Monoclinic Sr2CaTaO6 from first principles

Sr2CaTaO6 was modelled from Ba2CaTaO6 (C2/m) by replacing Ba by Sr.

Structure relaxed by r2SCAN in the program VASP. Relaxed separately: the machine-learned potential SevenNet-0.

Computing times, on virtual CPUs of a shared Intel Xeon server
Method | k-points | One run
r2SCAN (VASP) | 6×6×6 | not given
r2SCAN (GPAW) | 6×6×6 | 7.3 min on 8 CPUs
OFR2 (VASP) | 6×6×6 | not given
TPSS (VASP) | 6×6×6 | not given
SevenNet-0 | n/a | under 1 s on 1 CPU
One run is the wall time to compute the 10-atom cell from scratch, at fixed geometry with those k-points, plus any analysis of its bands, orbitals and charges, which differs between methods.

A machine-learned potential finds that this structure, once disturbed, distorts and gains at least 11 meV per atom. The density of states is a broadened average over interpolated bands, and can be 20% or more from the value at the Fermi level itself.

data_Sr2CaTaO6
_symmetry_space_group_name_H-M 'C2/m'
_symmetry_Int_Tables_number 12
_cell_length_a 10.127
_cell_length_b 5.875
_cell_length_c 5.922
_cell_angle_alpha 90
_cell_angle_beta 124.68
_cell_angle_gamma 90
loop_
_atom_site_label
_atom_site_fract_x
_atom_site_fract_y
_atom_site_fract_z
O1 0.2722 0 0.1754
O2 0.0549 0.2639 0.3259
Ca1 0 0 0
Sr1 0.2468 0 0.7309
Ta1 0 0.5 0.5

Property | Method and value
Formation energy (eV/atom) | r2SCAN gives −3.062, SevenNet-0 gives −2.853
Volume per atom (Å³) | r2SCAN gives 14.49, SevenNet-0 gives 14.81
Bulk modulus (GPa) | SevenNet-0 gives 101
Density of states within 0.4 eV of E_F (states/eV per atom) | r2SCAN gives 0.96

It has no band gap in r2SCAN, and the states at the Fermi level are mainly O p. The hybrid HSE06 in the program VASP has no result, as it failed a test of convergence.

At 0 K, SevenNet-0 finds it unstable, with imaginary vibration in a supercell of 80 atoms (down to 65i cm⁻¹).